Relaxed structures: CsICl2

One point defect at a time was put into CsICl2: Cl vacancy; Cl-on-I antisite; Cl interstitial. The perfect cell has 32 atoms. Its lattice was held, and the atoms relaxed.

CsICl2 (R-3m), relaxed in LDA (GPAW):
{"group": "R-3m", "cell": {"a": 6.001, "c": 12.013}, "sites": [["Cl", "6c", 0, 0, 0.2893], ["Cs", "3a", 0, 0, 0], ["I", "3b", 0, 0, 0.5]]}

A neutral Cl vacancy in CsICl2 (R-3m), 32-atom cell, spin-polarized, relaxed in LDA (GPAW):
{"group": "R3m", "cell": {"a": 12.002, "c": 24.026}, "sites": [["Cl", "3a", 0, 0, 0.139], ["Cl", "3a", 0, 0, 0.6446], ["Cl", "3a", 0, 0, 0.8552], ["Cl", "9b", 0.1672, 0.3343, 0.6889], ["Cl", "9b", 0.1672, 0.3343, 0.9778], ["Cl", "9b", 0.1674, 0.3348, 0.4782], ["Cl", "9b", 0.1698, 0.3395, 0.1882], ["Cs", "3a", 0, 0, 0.5044], ["Cs", "3a", 0, 0, 0.9997], ["Cs", "9b", 0.1687, 0.3374, 0.3317], ["Cs", "9b", 0.1707, 0.3414, 0.8338], ["I", "3a", 0, 0, 0.2561], ["I", "3a", 0, 0, 0.7507], ["I", "9b", 0.1677, 0.3355, 0.5834], ["I", "9b", 0.1701, 0.3403, 0.0829]]}

A neutral Cl-on-I antisite in CsICl2 (R-3m), 32-atom cell, relaxed in LDA (GPAW):
{"group": "R-3m", "cell": {"a": 12.002, "c": 24.026}, "sites": [["Cl", "3a", 0, 0, 0], ["Cl", "6c", 0, 0, 0.0951], ["Cl", "6c", 0, 0, 0.3946], ["Cl", "18h", 0, 0.5, 0.8946], ["Cl", "18h", 0.0005, 0.5002, 0.3946], ["Cs", "6c", 0, 0, 0.2493], ["Cs", "18h", 0.0015, 0.5008, 0.7488], ["I", "3b", 0, 0, 0.5], ["I", "9d", 0, 0.5, 0.5], ["I", "9e", 0, 0.5, 0]]}

A neutral Cl interstitial in CsICl2 (R-3m), 32-atom cell, spin-polarized, relaxed in LDA (GPAW):
33
Lattice="6.001 3.4647 8.0085 -6.001 3.4647 8.0085 0 -6.9294 8.0085" pbc="T T T"
Cl -0.03 0.145 3.402
I -0.03 0.528 5.883
Cl -0.032 -2.153 6.379
Cl -3.034 1.662 7.422
Cl 2.973 1.662 7.422
Cl -0.028 -4.285 7.915
Cs -2.923 -1.802 8.01
Cs 2.861 -1.803 8.009
Cl -0.03 0.383 8.407
I -3.055 1.728 9.963
I 2.995 1.728 9.963
I -0.029 -3.539 10.257
Cl -0.03 3.51 11.365
Cl -3.03 -1.69 11.513
Cl 2.97 -1.69 11.513
Cs -0.03 0.108 11.939
Cs 3.023 -5.131 11.983
Cl -3.085 1.792 12.478
Cl 3.024 1.792 12.478
Cl -0.03 -3.135 12.762
I -0.03 3.37 13.883
I -3.078 -1.71 14.055
I 3.02 -1.709 14.055
Cl -0.03 0.024 15.448
Cs -0.03 6.481 15.951
Cs -0.029 -3.272 16.057
Cl -0.031 3.226 16.396
Cl -2.994 -1.782 16.582
Cl 2.936 -1.781 16.582
I -0.03 0.003 17.973
Cs -0.03 3.375 19.624
Cs 2.918 -1.667 19.991
Cl -0.03 0.009 20.511
